Ga4BP5 (I-4m2)

The starting structure is that of GaP (F-43m), with 1/5 of the Ga replaced by B in one ordered arrangement.

We optimised the atoms and lattice with plane-wave r2SCAN, keeping the symmetry. We then ran the hybrid HSE06 on the result.

Computing times, on virtual CPUs of a shared AMD EPYC server
Method | k-points | One run
r2SCAN | 8×8×8 | 86 s on 1 CPU
r2SCAN+rVV10 | 8×8×8 | 62 s on 1 CPU
CAM-B3LYP | 4×4×4 | 77 s on 2 CPUs
HSE06 | 4×4×4 | 44 s on 2 CPUs
One run is the wall time to compute the 10-atom cell from scratch, at fixed geometry with those k-points, plus any analysis of its bands, orbitals and charges, which differs between methods.

The formation energy's elemental references include orthorhombic P. For the thermal conductivity, force constants were fitted to randomly displaced supercells, with k-meshes of their own, for the phonons' Boltzmann equation with three-phonon, four-phonon and isotope scattering. The crystal is perfect, ordered and at its 0 K volume, and conduction and scattering by electrons are left out. With r2SCAN or PBEsol, half of about 90 measured crystals came within a fifth and nine in ten within a factor of 2, not counting the softest and most anharmonic, for which no value is given. A random alloy can conduct several times less than an ordered one, and tens of times less if its masses differ widely. A learned potential lacks long-range dipole forces, and is typically 10 to 25% from DFT.

Method | Band gap (eV) | Formation energy (eV/atom) | Volume per atom (Å³) | Mean lattice thermal conductivity at 300 K (W/(m K))
r2SCAN | 0.89 | −0.375 | 18.39 | 33.7
HSE06 | 1.41 | n/a | n/a | n/a

In r2SCAN the gap is nearly direct; the valence edge is mainly P p; the conduction edge is mainly B p. CAM-B3LYP typically makes a semiconductor's gap 2.5 eV too wide. The hybrid CAM-B3LYP in a DFT program disagrees on the band gap, giving 4.16 eV. The tight-binding model GFN1-xTB disagrees on the volume per atom, giving 20.32 Å³.

At 0 K, r2SCAN finds no imaginary vibration at the zone centre.

The crystal is tetragonal (I-4m2). Its primitive cell in extended XYZ format, in Å:
10
Lattice="0 -3.7055 0 -3.7055 0 0 1.8528 -1.8528 -13.3922" pbc="T T T"
B 0 0 0
P 0 -1.853 -9.51
P -1.853 -3.706 -12.333
P -1.853 -3.706 -1.059
P 0 -1.853 -3.883
P -1.853 -3.706 -6.696
Ga 0 -3.706 -5.289
Ga -1.853 -1.853 -8.103
Ga 0 -3.706 -10.912
Ga -1.853 -1.853 -2.48